Relaxed structures: Ba3ZrSn2O9

One point defect at a time was put into Ba3ZrSn2O9: Sn vacancy; Ba vacancy (site 2 of 2). The perfect cell has 45 atoms. Its lattice was held, and the atoms relaxed.

A neutral Sn vacancy in Ba3ZrSn2O9 (P-3m1), 45-atom cell, spin-polarized, relaxed in PBEsol:
{"group": "R3", "cell": {"a": 10.139, "c": 21.515}, "sites": [["Ba", "3a", 0, 0, 0.0472], ["Ba", "3a", 0, 0, 0.3905], ["Ba", "3a", 0, 0, 0.7337], ["Ba", "9b", 0, 0.3176, 0.8361], ["Ba", "9b", 0.0182, 0.6669, 0.6067], ["O", "9b", 0.0003, 0.1658, 0.6105], ["O", "9b", 0.0003, 0.1749, 0.947], ["O", "9b", 0.0006, 0.165, 0.2778], ["O", "9b", 0.0023, 0.8241, 0.83], ["O", "9b", 0.004, 0.837, 0.1671], ["O", "9b", 0.1649, 0.1645, 0.4999], ["O", "9b", 0.1656, 0.8303, 0.3909], ["O", "9b", 0.1671, 0.3378, 0.0554], ["O", "9b", 0.168, 0.83, 0.7218], ["Sn", "3a", 0, 0, 0.2219], ["Sn", "3a", 0, 0, 0.5562], ["Sn", "9b", 0.0026, 0.6602, 0.7771], ["Zr", "9b", 0.0076, 0.3347, 0.3336]]}

A neutral Ba vacancy (site 2 of 2) in Ba3ZrSn2O9 (P-3m1), 45-atom cell, spin-polarized, relaxed in PBEsol:
{"group": "R3", "cell": {"a": 10.139, "c": 21.515}, "sites": [["Ba", "3a", 0, 0, 0.2776], ["Ba", "3a", 0, 0, 0.9434], ["Ba", "9b", 0.0001, 0.3341, 0.3888], ["Ba", "9b", 0.002, 0.667, 0.1673], ["O", "9b", 0.0011, 0.176, 0.4946], ["O", "9b", 0.003, 0.167, 0.8343], ["O", "9b", 0.0031, 0.8349, 0.0561], ["O", "9b", 0.0113, 0.5046, 0.9441], ["O", "9b", 0.1617, 0.6683, 0.3938], ["O", "9b", 0.166, 0.164, 0.3889], ["O", "9b", 0.166, 0.3337, 0.9445], ["O", "9b", 0.1682, 0.4981, 0.8333], ["O", "9b", 0.172, 0.8275, 0.6107], ["Sn", "3a", 0, 0, 0.1109], ["Sn", "3a", 0, 0, 0.4464], ["Sn", "3a", 0, 0, 0.7764], ["Sn", "9b", 0.0005, 0.3308, 0.5564], ["Zr", "9b", 0.0056, 0.6674, 0.3325]]}
